Crystal record: CaRhO2S (P4/mmm)

CaRhO2S was modelled from CaRuO2S (P4/mmm; itself made from CaRuO3 by substitution) by replacing Ru by Rh.

Method
Quantum ESPRESSO relaxed the cell in PBE, with GBRV 1.5 ultrasoft PBE pseudopotentials, cutoffs of 45 Ry for the orbitals and 360 Ry for the density, and Gaussian smearing of 0.1 eV. A copy was also relaxed with the machine-learned potential MACE-MPA-0.

Computing times, on virtual CPUs of a shared server
Method | k-points | One run
PBE (Quantum ESPRESSO) | 9×9×7 | 1.8 min on 1 CPU
SCAN (VASP) | 9×9×7 | not given
MACE-MPA-0 | n/a | under 1 s on 1 CPU
One run is the wall time to compute the 5-atom cell from scratch, at fixed geometry with those k-points, plus any analysis of its bands, orbitals and charges, which differs between methods.

A machine-learned potential finds that this structure, once disturbed, distorts and gains at least 162 meV per atom. The density of states is a broadened average over interpolated bands, and can be 20% or more from the value at the Fermi level itself. The formation energy's elemental references include the S8 molecule.

Structure
The crystal is tetragonal (P4/mmm). Its primitive cell in fractional coordinates:
a, b, c = 3.922, 3.922, 4.942 Å; α, β, γ = 90°, 90°, 90°
O 0 0.5 0.5
O 0.5 0 0.5
S 0.5 0.5 0
Ca 0 0 0
Rh 0.5 0.5 0.5

Stability
At 0 K, MACE-MPA-0 finds it unstable, with imaginary vibration at the zone centre (down to 287i cm⁻¹).

Properties
Method | Formation energy (eV/atom) | Volume per atom (Å³) | Bulk modulus (GPa) | Density of states at E_F (states/eV per atom)
PBE | −1.083 | 15.20 | n/a | 1.01
MACE-MPA-0 | −1.164 | 15.72 | 84 | n/a

It has no band gap in PBE, and the states at the Fermi level are mainly Rh d and O p.